Trigonal Ta3Mn2 from first principles

This crystal was modelled from Ta3Mo2 (R-3m) by replacing Mo by Mn.

Our DFT code relaxed the cell in r2SCAN, with our DFT code's soft PAW datasets, plane waves to 500 eV, Gaussian smearing of 0.1 eV. A copy was also relaxed with the hybrid HSE06 (our DFT code) and PBEsol (our DFT code).

Computing times, on virtual CPUs of a shared AMD EPYC server
Method | k-points | One run
r2SCAN (our DFT code) | 9×9×9 | 44 s on 1 CPU
PBEsol (our DFT code) | 9×9×9 | 22 s on 1 CPU
SCAN (VASP) | 9×9×9 | not given
OFR2 (VASP) | 9×9×9 | not given
HSE06 (our DFT code) | 7×7×7 | 47 s on 2 CPUs
RPA@r2SCAN (VASP) | n/a | not given
One run is the wall time to compute the 5-atom cell from scratch, at fixed geometry with those k-points, plus any analysis of its bands, orbitals and charges, which differs between methods. The RPA's time for a cell covers about twenty starts of its program, on the primitive cell and several k-meshes, which count as one run.

The properties listed below are for a state with no moment on Mn. The formation energy's elemental references include antiferromagnetic fcc Mn. HSE06 tends to make a metal's bands too wide and its moments too large, so a GGA is often nearer to measurement. The density of states is a broadened average over interpolated bands, and can be 20% or more from the value at the Fermi level itself.

The crystal is trigonal (R-3m). Its primitive cell in POSCAR format:
Ta3Mn2
1.0
2.1812 1.2593 4.5649
-2.1812 1.2593 4.5649
0 -2.5186 4.5649
Mn Ta
2 3
Direct
0.3993 0.3993 0.3993
0.6007 0.6007 0.6007
0 0 0
0.2109 0.2109 0.2109
0.7891 0.7891 0.7891

At 0 K, r2SCAN finds no imaginary vibration at the zone centre. In r2SCAN it is unstable against its elements. The RPA's numerical error is about 5 meV per atom in a crystal with a clear gap and 15 in one without, or at times three times that, so it doesn't resolve smaller differences. Its formation energies count from magnetic elements whose own energies can be 0.1 to 0.2 eV per atom off. In RPA@r2SCAN (VASP), at the r2SCAN geometry, this crystal's formation energy from the elements is −0.115 eV/atom.

Property | r2SCAN | HSE06 | PBEsol
Formation energy (eV/atom) | 0.040 | 0.488 | −0.096
Volume per atom (Å³) | 15.05 | 15.13 | 14.75
Bulk modulus (GPa) | n/a | 227 | 237
Density of states at E_F (states/eV per atom) | 0.49 | 0.39 | 0.59
Shear modulus (GPa) | n/a | 116 | 89
Debye temperature from elasticity (K) | n/a | 382 | 335

It has no band gap in r2SCAN, and the states at the Fermi level are mainly Ta d and Mn d. It has none in HSE06 either.